Computed properties of Ta4WMoAg2 (Amm2)

Ta4WMoAg2 was built from Ta4WMoRu2 (Amm2; itself made from TaRu by substitution) by replacing Ru by Ag.

Method
Structure relaxed by r2SCAN in our DFT code. Relaxed separately: PBEsol (our DFT code).

Computing times, on virtual CPUs of a shared AMD EPYC server
Method | k-points | One run
r2SCAN (our DFT code) | 12×7×7 | 2 min on 1 CPU
PBEsol (our DFT code) | 12×7×7 | 1.7 min on 1 CPU
LAK (VASP) | 12×7×7 | not given
HSE06 (our DFT code) | 10×6×6 | 87 s on 8 CPUs
HSE12s+SOC (our DFT code) | 10×6×6 | 6.3 min on 16 CPUs
One run is the wall time to compute the 8-atom cell from scratch, at fixed geometry with those k-points, plus any analysis of its bands, orbitals and charges, which differs between methods.

The resistivity is only the part that phonons cause in a perfect, ordered crystal, by the Boltzmann equation with harmonic phonons and no thermal expansion. In tests, half of 74 compounds measured 1.1 to 2 times r2SCAN's value, or 1.2 to 2.1 times PBEsol's, in part from their defects. A quarter measured more, carbides often several times as much, and a few about a third less than was computed. Spin-orbit coupling is left out, and can matter with Ta or W: in tests with Ta, W, Re, Ir and Pt, leaving it out put the resistivity 4 to 36% low. The mean over directions is the inverse of the mean conductivity, and is near a polycrystal's value.

Structure
The crystal is orthorhombic (Amm2). Its primitive cell in JSON:
{"lattice_angstrom": [[3.2965, 0.0, 0.0], [0.0, 3.2444, 6.4318], [0.0, -3.2444, 6.4318]], "species": ["Mo", "Ag", "Ag", "Ta", "Ta", "Ta", "Ta", "W"], "fractional": [[0.0, 0.7526, 0.7526], [0.0, 0.0063, 0.0063], [0.0, 0.2438, 0.2438], [0.5, 0.8502, 0.4004], [0.5, 0.1244, 0.6256], [0.5, 0.4004, 0.8502], [0.5, 0.6256, 0.1244], [0.0, 0.4968, 0.4968]]}

Properties
Property | Method and value
Formation energy (eV/atom) | r2SCAN gives 0.203, PBEsol gives 0.173
Volume per atom (Å³) | r2SCAN gives 17.20, PBEsol gives 16.87
Resistivity from phonons at 300 K (mean over directions), in μΩ cm | r2SCAN gives 51.1, PBEsol gives 50.9
Bulk modulus (GPa) | PBEsol gives 208

It has no band gap in r2SCAN. It has none in HSE06 or HSE12s+SOC either.

Stability
At 0 K, r2SCAN finds no imaginary vibration in a supercell of 128 atoms. In r2SCAN it is unstable against its elements.